Relaxed structures: Cd4SSeTe2

One point defect at a time was put into Cd4SSeTe2: Se vacancy; S-on-Se antisite. The perfect cell has 32 atoms. Its lattice was held, and the atoms relaxed.

A neutral Se vacancy in Cd4SSeTe2 (R3m), 32-atom cell, relaxed in PBE (GPAW):
31
Lattice="-8.9441 0 0 -4.4721 -7.7459 0 -4.4721 -2.582 14.6155" pbc="T T T"
Te -8.909 -7.728 2.514
Te -11.145 -3.854 2.514
Te -6.684 -3.861 2.531
Te -13.349 -7.709 2.609
Cd -4.436 -2.563 3.623
Cd -6.687 -6.436 3.674
Cd -8.916 -2.576 3.674
Cd -11.07 -6.393 3.754
Te -4.474 -2.585 6.442
Te -6.716 -6.357 6.513
Te -8.862 -2.64 6.513
Te -10.779 -6.225 6.615
Cd -15.607 -9.013 7.363
Cd -11.168 -8.862 7.414
Cd -13.257 -5.244 7.414
Cd -8.552 -4.939 8.349
Se -11.249 -9.101 10.121
Se -15.628 -9.025 10.125
Se -13.505 -5.194 10.121
Cd -7.163 -4.137 10.701
Cd -9.007 -8.233 11.133
Cd -13.354 -7.712 11.052
Cd -11.632 -3.686 11.133
S -6.789 -3.922 13.383
S -13.453 -7.769 13.6
S -8.986 -7.773 13.606
S -11.223 -3.898 13.606
Cd -11.245 -6.494 14.31
Cd -6.731 -6.423 14.271
Cd -8.927 -2.621 14.271
Cd -4.586 -2.649 14.366

A neutral S-on-Se antisite in Cd4SSeTe2 (R3m), 32-atom cell, relaxed in PBE (GPAW):
{"group": "R3m", "cell": {"a": 8.944, "c": 43.846}, "sites": [["Cd", "3a", 0, 0, 0.2518], ["Cd", "3a", 0, 0, 0.5082], ["Cd", "3a", 0, 0, 0.7497], ["Cd", "3a", 0, 0, 0.9925], ["Cd", "9b", 0.0002, 0.5001, 0.993], ["Cd", "9b", 0.0084, 0.5042, 0.2515], ["Cd", "9b", 0.1668, 0.3336, 0.0832], ["Cd", "9b", 0.167, 0.3341, 0.839], ["S", "3a", 0, 0, 0.3105], ["S", "3a", 0, 0, 0.5668], ["S", "9b", 0.0013, 0.5006, 0.3102], ["Se", "9b", 0.0008, 0.5004, 0.5666], ["Te", "3a", 0, 0, 0.058], ["Te", "3a", 0, 0, 0.8142], ["Te", "9b", 0.0001, 0.5, 0.0581], ["Te", "9b", 0.1681, 0.3363, 0.148]]}
